Relaxed structures: InGaP2

One point defect at a time was put into strained InGaP2: P vacancy (next to 3 Ga and 1 In); P vacancy (next to 1 Ga and 3 In); In vacancy. The perfect cell has 28 atoms. Its lattice was held, and the atoms relaxed.

A neutral P vacancy (next to 3 Ga and 1 In) in InGaP2 (R3m), under +1.5% of biaxial strain in the (0001) plane ({111} on the underlying cubic axes), 28-atom cell, relaxed in PBE (VASP):
{"group": "R3", "cell": {"a": 10.884, "c": 19.79}, "sites": [["Ga", "3a", 0, 0, 0.5022], ["Ga", "9b", 0.0423, 0.8101, 0.1631], ["Ga", "9b", 0.1226, 0.402, 0.5032], ["In", "3a", 0, 0, 0.9613], ["In", "9b", 0.0464, 0.8037, 0.6705], ["In", "9b", 0.1432, 0.4262, 0.004], ["P", "3a", 0, 0, 0.3823], ["P", "9b", 0.0402, 0.806, 0.5388], ["P", "9b", 0.0453, 0.8236, 0.0419], ["P", "9b", 0.1431, 0.4353, 0.8725], ["P", "9b", 0.1444, 0.4315, 0.3841]]}

A neutral P vacancy (next to 1 Ga and 3 In) in InGaP2 (R3m), under +1.5% of biaxial strain in the (0001) plane ({111} on the underlying cubic axes), 28-atom cell, relaxed in PBE (VASP):
{"group": "R3", "cell": {"a": 10.884, "c": 19.79}, "sites": [["Ga", "3a", 0, 0, 0.6633], ["Ga", "9b", 0.0494, 0.8136, 0.3066], ["Ga", "9b", 0.14, 0.428, 0.6422], ["In", "3a", 0, 0, 0.1417], ["In", "9b", 0.0548, 0.813, 0.8122], ["In", "9b", 0.1741, 0.469, 0.1437], ["P", "3a", 0, 0, 0.0108], ["P", "9b", 0.0477, 0.8082, 0.6793], ["P", "9b", 0.0592, 0.8115, 0.1863], ["P", "9b", 0.1401, 0.4169, 0.5215], ["P", "9b", 0.1467, 0.4313, 0.012]]}

A neutral In vacancy in InGaP2 (R3m), under +1.5% of biaxial strain in the (0001) plane ({111} on the underlying cubic axes), 28-atom cell, spin-polarized, relaxed in PBE (VASP):
{"group": "R3", "cell": {"a": 10.884, "c": 19.79}, "sites": [["Ga", "3a", 0, 0, 0.9297], ["Ga", "9b", 0.0464, 0.8113, 0.5928], ["Ga", "9b", 0.1416, 0.4272, 0.9293], ["In", "9b", 0.0542, 0.8044, 0.0968], ["In", "9b", 0.1446, 0.4182, 0.4311], ["P", "3a", 0, 0, 0.2941], ["P", "3a", 0, 0, 0.8088], ["P", "9b", 0.04, 0.8341, 0.473], ["P", "9b", 0.0464, 0.8078, 0.9653], ["P", "9b", 0.1426, 0.4284, 0.3], ["P", "9b", 0.145, 0.4268, 0.808]]}
